RbKNaP (F-43m)

RbKNaP was derived from RbKNaSb (F-43m) by replacing Sb by P.

Method
VASP relaxed the cell in PBEsol, with PBE PAW potentials (Na_pv, P, K_sv, Rb_sv), a 450 eV cutoff, Gaussian smearing of 0.02 eV. A copy was also relaxed with the hybrid HSE06 (VASP) and the machine-learned potential MACE-MPA-0.

Computing times, on virtual CPUs of a shared Intel Xeon server
Method | k-points | One run
PBEsol (VASP) | 7×7×7 | 15 s on 1 CPU
r2SCAN (VASP) | 7×7×7 | 47 s on 1 CPU
SCAN+rVV10 (VASP) | 7×7×7 | 60 s on 1 CPU
PBE0 (VASP) | 3×3×3 | 2 min on 1 CPU
HSE06 (VASP) | 3×3×3 | 1.7 min on 1 CPU
MACE-MPA-0 | n/a | under 1 s on 1 CPU
One run is the wall time to compute the 4-atom cell from scratch, at fixed geometry with those k-points, plus any analysis of its bands, orbitals and charges, which differs between methods. Semilocal runs correct the energies, forces and stresses of PBE0 (VASP) and HSE06 (VASP) for a coarse k-mesh, and a single run's time leaves them out.

A machine-learned potential finds that this structure, once disturbed, distorts and gains at least 49 meV per atom. The formation energy's elemental references include orthorhombic P. The HSE06 k-mesh is coarse, which can put its gap about 0.05 eV off.

Structure
data_RbKNaP
_symmetry_space_group_name_H-M 'F-43m'
_symmetry_Int_Tables_number 216
_cell_length_a 7.625
_cell_length_b 7.625
_cell_length_c 7.625
_cell_angle_alpha 90
_cell_angle_beta 90
_cell_angle_gamma 90
loop_
_atom_site_label
_atom_site_fract_x
_atom_site_fract_y
_atom_site_fract_z
Na1 0.25 0.25 0.75
K1 0.25 0.25 0.25
Rb1 0 0 0
P1 0 0 0.5

Properties
Band gap (eV): PBEsol gives 0.93, HSE06 gives 1.54
Formation energy (eV/atom): PBEsol gives −0.198, HSE06 gives −0.206, MACE-MPA-0 gives −0.177
Volume per atom (Å³): PBEsol gives 27.71, HSE06 gives 28.53, MACE-MPA-0 gives 28.18
Bulk modulus (GPa): PBEsol gives 20, MACE-MPA-0 gives 22
Harmonic-mean electron mass (m_e): PBEsol gives 0.127, HSE06 gives 0.159

In PBEsol the gap is direct; the valence edge is mainly P p; the conduction edge is mainly P s and Na s. PBE0 typically makes a semiconductor's gap 0.5 eV too wide. The hybrid PBE0 in the program VASP disagrees on the band gap, giving 2.20 eV. SCAN+rVV10 in the program VASP disagrees on the formation energy, giving −0.339 eV/atom.

Stability
At 0 K, PBEsol finds no imaginary vibration at the zone centre.